Relaxed structures: Pd

Biaxial strain was applied to pure Pd in the (10-10) plane. Positive strain is tensile. The atoms and the rest of the lattice relaxed, so that the only stress is the imposed one.

Pd (P63/mmc), relaxed in rev-vdW-DF2 (CP2K):
{"group": "P6_3/mmc", "cell": {"a": 2.763, "c": 4.607}, "sites": [["Pd", "2c", "1/3", "2/3", 0.25]]}

Pd (P63/mmc), -2% biaxial strain in the (10-10) plane, relaxed in PBEsol (VASP):
{"group": "Cmcm", "cell": {"a": 2.665, "b": 4.841, "c": 4.468}, "sites": [["Pd", "4c", 0, 0.3423, 0.75]]}

Pd (P63/mmc), -2% biaxial strain in the (10-10) plane, relaxed in PBE (GPAW):
{"group": "Cmcm", "cell": {"a": 2.711, "b": 4.925, "c": 4.551}, "sites": [["Pd", "4c", 0, 0.3425, 0.75]]}

Pd (P63/mmc), -2% biaxial strain in the (10-10) plane, relaxed in r2SCAN (VASP):
{"group": "Cmcm", "cell": {"a": 2.687, "b": 4.889, "c": 4.531}, "sites": [["Pd", "4c", 0, 0.3437, 0.75]]}

Pd (P63/mmc), -2% biaxial strain in the (10-10) plane, relaxed in rev-vdW-DF2 (CP2K):
{"group": "Cmcm", "cell": {"a": 2.707, "b": 4.911, "c": 4.515}, "sites": [["Pd", "4c", 0, 0.3411, 0.75]]}

Pd (P63/mmc), -1% biaxial strain in the (10-10) plane, relaxed in PBEsol (VASP):
{"group": "Cmcm", "cell": {"a": 2.693, "b": 4.773, "c": 4.514}, "sites": [["Pd", "4c", 0, 0.3382, 0.75]]}

Pd (P63/mmc), -1% biaxial strain in the (10-10) plane, relaxed in PBE (GPAW):
{"group": "Cmcm", "cell": {"a": 2.739, "b": 4.855, "c": 4.598}, "sites": [["Pd", "4c", 0, 0.3383, 0.75]]}

Pd (P63/mmc), -1% biaxial strain in the (10-10) plane, relaxed in r2SCAN (VASP):
{"group": "Cmcm", "cell": {"a": 2.715, "b": 4.817, "c": 4.578}, "sites": [["Pd", "4c", 0, 0.3394, 0.75]]}

Pd (P63/mmc), -1% biaxial strain in the (10-10) plane, relaxed in rev-vdW-DF2 (CP2K):
{"group": "Cmcm", "cell": {"a": 2.735, "b": 4.844, "c": 4.561}, "sites": [["Pd", "4c", 0, 0.3371, 0.75]]}

Pd (P63/mmc), +1% biaxial strain in the (10-10) plane, relaxed in PBEsol (VASP):
{"group": "Cmcm", "cell": {"a": 2.747, "b": 4.656, "c": 4.605}, "sites": [["Pd", "4c", 0, 0.3283, 0.75]]}

Pd (P63/mmc), +1% biaxial strain in the (10-10) plane, relaxed in PBE (GPAW):
{"group": "Cmcm", "cell": {"a": 2.794, "b": 4.735, "c": 4.691}, "sites": [["Pd", "4c", 0, 0.3279, 0.75]]}

Pd (P63/mmc), +1% biaxial strain in the (10-10) plane, relaxed in r2SCAN (VASP):
{"group": "Cmcm", "cell": {"a": 2.77, "b": 4.689, "c": 4.67}, "sites": [["Pd", "4c", 0, 0.3261, 0.75]]}

Pd (P63/mmc), +1% biaxial strain in the (10-10) plane, relaxed in rev-vdW-DF2 (CP2K):
{"group": "Cmcm", "cell": {"a": 2.79, "b": 4.734, "c": 4.653}, "sites": [["Pd", "4c", 0, 0.33, 0.75]]}

Pd (P63/mmc), +2% biaxial strain in the (10-10) plane, relaxed in PBEsol (VASP):
{"group": "Cmcm", "cell": {"a": 2.774, "b": 4.607, "c": 4.65}, "sites": [["Pd", "4c", 0, 0.3223, 0.75]]}

Pd (P63/mmc), +2% biaxial strain in the (10-10) plane, relaxed in PBE (GPAW):
{"group": "Cmcm", "cell": {"a": 2.822, "b": 4.686, "c": 4.737}, "sites": [["Pd", "4c", 0, 0.3213, 0.75]]}

Pd (P63/mmc), +2% biaxial strain in the (10-10) plane, relaxed in r2SCAN (VASP):
{"group": "Cmcm", "cell": {"a": 2.797, "b": 4.637, "c": 4.716}, "sites": [["Pd", "4c", 0, 0.3168, 0.75]]}

Pd (P63/mmc), +2% biaxial strain in the (10-10) plane, relaxed in rev-vdW-DF2 (CP2K):
{"group": "Cmcm", "cell": {"a": 2.818, "b": 4.685, "c": 4.699}, "sites": [["Pd", "4c", 0, 0.3251, 0.75]]}

Pd (P63/mmc), +2% biaxial strain in the (10-10) plane, other dimensions held, relaxed in PBEsol (VASP):
{"group": "Cmcm", "cell": {"a": 2.774, "b": 4.711, "c": 4.65}, "sites": [["Pd", "4c", 0, 0.3288, 0.75]]}

Pd (P63/mmc), +2% biaxial strain in the (10-10) plane, other dimensions held, relaxed in PBE (GPAW):
{"group": "Cmcm", "cell": {"a": 2.822, "b": 4.792, "c": 4.737}, "sites": [["Pd", "4c", 0, 0.3283, 0.75]]}

Pd (P63/mmc), +2% biaxial strain in the (10-10) plane, other dimensions held, relaxed in r2SCAN (VASP):
{"group": "Cmcm", "cell": {"a": 2.797, "b": 4.75, "c": 4.716}, "sites": [["Pd", "4c", 0, 0.3265, 0.75]]}

Pd (P63/mmc), +2% biaxial strain in the (10-10) plane, other dimensions held, relaxed in rev-vdW-DF2 (CP2K):
{"group": "Cmcm", "cell": {"a": 2.818, "b": 4.785, "c": 4.699}, "sites": [["Pd", "4c", 0, 0.3304, 0.75]]}
